Crystal record: CoNi3Pt4Se16 (P1)

This crystal was derived from CoPtSe4 (P2/m) by rearranging the Co and Pt atoms into a pattern of space group P1, then replacing 75% of the Co by Ni in an ordered pattern.

The DFT code relaxed the cell in r2SCAN+rVV10, with the DFT code's soft PAW datasets, plane waves to 500 eV, Gaussian smearing of 0.1 eV. That geometry also served for the hybrid HSE06.

Computing times, on virtual CPUs of a shared AMD EPYC server
Method | k-points | One run
r2SCAN+rVV10 | 5×5×4 | 3.7 min on 8 CPUs
r2SCAN | 5×5×4 | 3.5 min on 4 CPUs
HSE06 | 5×5×4 | 4.3 min on 16 CPUs
One run is the wall time to compute the 24-atom cell from scratch, at fixed geometry with those k-points, plus any analysis of its bands, orbitals and charges, which differs between methods.

The properties listed below are for a state with no moment on Co or Ni. HSE06 tends to make a metal's bands too wide and its moments too large, so a GGA is often nearer to measurement. The density of states is a broadened average over interpolated bands, and can be 20% or more from the value at the Fermi level itself.

Triclinic, P1 (No. 1), with a = 8.102 Å, b = 8.107 Å, c = 8.866 Å, α = 111.0°, β = 111.0°, γ = 102.3°
Ni (0.003, 0.999, 0.000), (0.248, 0.253, 0.502), (0.495, 0.500, 0.997)
Pt (0.754, 0.749, 0.502), (0.369, 0.874, 0.245), (0.622, 0.127, 0.751), (0.880, 0.375, 0.252)
Se (0.036, 0.705, 0.985), (0.281, 0.961, 0.500), (0.536, 0.214, 0.004), (0.803, 0.459, 0.512), (0.964, 0.287, 0.997), (0.215, 0.544, 0.512), (0.451, 0.783, 0.990), (0.711, 0.045, 0.498), (0.173, 0.344, 0.750), (0.415, 0.578, 0.241), (0.677, 0.838, 0.761), (0.930, 0.083, 0.252), (0.568, 0.417, 0.748), (0.826, 0.662, 0.239), (0.091, 0.910, 0.759), (0.321, 0.169, 0.251)
Co (0.129, 0.624, 0.751)

Method | Formation energy (eV/atom) | Volume per atom (Å³) | Density of states within 0.4 eV of E_F (states/eV per atom)
r2SCAN+rVV10 | −0.386 | 19.48 | 0.30
HSE06 | n/a | n/a | 0.17

It has no band gap in r2SCAN+rVV10, and the states at the Fermi level are mainly Se p. It has none in HSE06 either.

Its r2SCAN+rVV10 energy of mixing from CoPtSe4 and NiPtSe4 in the P1 structure is −6 meV/atom.